Crystal record: KMg2BO3F2 (R32)

KMg2BO3F2 was derived from KBe2BO3F2 (R32) by replacing Be by Mg.

Method
Structure relaxed by PBEsol in the program VASP. Also run on that structure: r2SCAN+D3(BJ) (VASP). Relaxed separately: the machine-learned potential SevenNet-l3i5.

Computing times, on virtual CPUs of a shared Intel Xeon server
Method | k-points | One run
PBEsol (VASP) | 7×7×7 | 2.9 min on 1 CPU
r2SCAN+D3(BJ) (VASP) | 7×7×7 | 5.3 min on 2 CPUs
SevenNet-l3i5 | n/a | under 1 s on 1 CPU
One run is the wall time to compute the 9-atom cell from scratch, at fixed geometry with those k-points, plus any analysis of its bands, orbitals and charges, which differs between methods.

A machine-learned potential finds that this structure, once disturbed, distorts and gains at least 6 meV per atom.

Properties
Property | Method and value
Band gap (eV) | PBEsol gives 4.41, r2SCAN+D3(BJ) gives 5.02
Formation energy (eV/atom) | PBEsol gives −2.802, SevenNet-l3i5 gives −2.794
Volume per atom (Å³) | PBEsol gives 16.45, SevenNet-l3i5 gives 17.35
Harmonic-mean electron mass (m_e) | PBEsol gives 0.586
Harmonic-mean hole mass (m_e) | PBEsol gives 3.50
Mean electronic permittivity | PBEsol gives 2.02
Highest TO phonon at Γ (cm⁻¹) | PBEsol gives 1273, SevenNet-l3i5 gives 1243

In PBEsol the gap is indirect; the valence edge is mainly O p.

Stability
At 0 K, PBEsol finds it unstable, with imaginary vibration at the zone centre (down to 40i cm⁻¹).

Structure
The crystal is trigonal, R32 (No. 155, hexagonal axes), with a = 4.889 Å, c = 21.455 Å. Its sites are Mg 6c (0, 0, 0.2043); B 3b (0, 0, 1/2); O 9e (0, 0.7183, 1/2); F 6c (0, 0, 0.2904); K 3a (0, 0, 0). K has 6 F at 2.97 Å; Mg has 1 F at 1.85 and 3 O at 1.95 Å; B has 3 O at 1.38 Å.